Computed properties of Mg4La3 (I4/mmm)

The starting structure is a calculated one from the Alexandria database (agm003257970).

How was it computed?
r2SCAN: meta-GGA DFT (VASP), gave the structure
PBEsol: plane-wave DFT (VASP), relaxed for itself
MACE-MPA-0: machine-learned potential, relaxed for itself
r2SCAN-L: meta-GGA DFT (VASP), at the r2SCAN geometry

Computing times, on virtual CPUs of a shared Intel Xeon server
Method | k-points | One run
r2SCAN (VASP) | 10×10×10 | 3.5 min on 8 CPUs
PBEsol (VASP) | 10×10×10 | 3.7 min on 2 CPUs
r2SCAN-L (VASP) | 10×10×10 | 24 min on 2 CPUs
MACE-MPA-0 | n/a | under 1 s on 1 CPU
One run is the wall time to compute the 7-atom cell from scratch, at fixed geometry with those k-points, plus any analysis of its bands, orbitals and charges, which differs between methods.

r2SCAN-L is an orbital-free form of r2SCAN, which takes the density's Laplacian in place of the kinetic energy density. The density of states is a broadened average over interpolated bands, and can be 20% or more from the value at the Fermi level itself.

Where are the atoms?
{"space_group": "I4/mmm (No. 139)", "abc_angstrom": [3.479, 3.479, 33.864], "angles": [90, 90, 90], "sites": [["Mg", "4e", 0, 0, 0.1309], ["Mg", "4e", 0, 0, 0.4259], ["La", "2a", 0, 0, 0], ["La", "4e", 0, 0, 0.2948]]}

What is known of its stability?
At 0 K, MACE-MPA-0 finds no imaginary vibration in a supercell of 28 atoms.

What does the calculation predict?
Property | r2SCAN | PBEsol | MACE-MPA-0 | r2SCAN-L
Formation energy (eV/atom) | −0.058 | −0.039 | −0.046 | n/a
Volume per atom (Å³) | 29.28 | 27.98 | 29.79 | n/a
Bulk modulus (GPa) | n/a | n/a | 30 | n/a
Density of states at E_F (states/eV per atom) | 0.91 | 1.00 | n/a | 1.02

It has no band gap in r2SCAN, and the states at the Fermi level are mainly La d.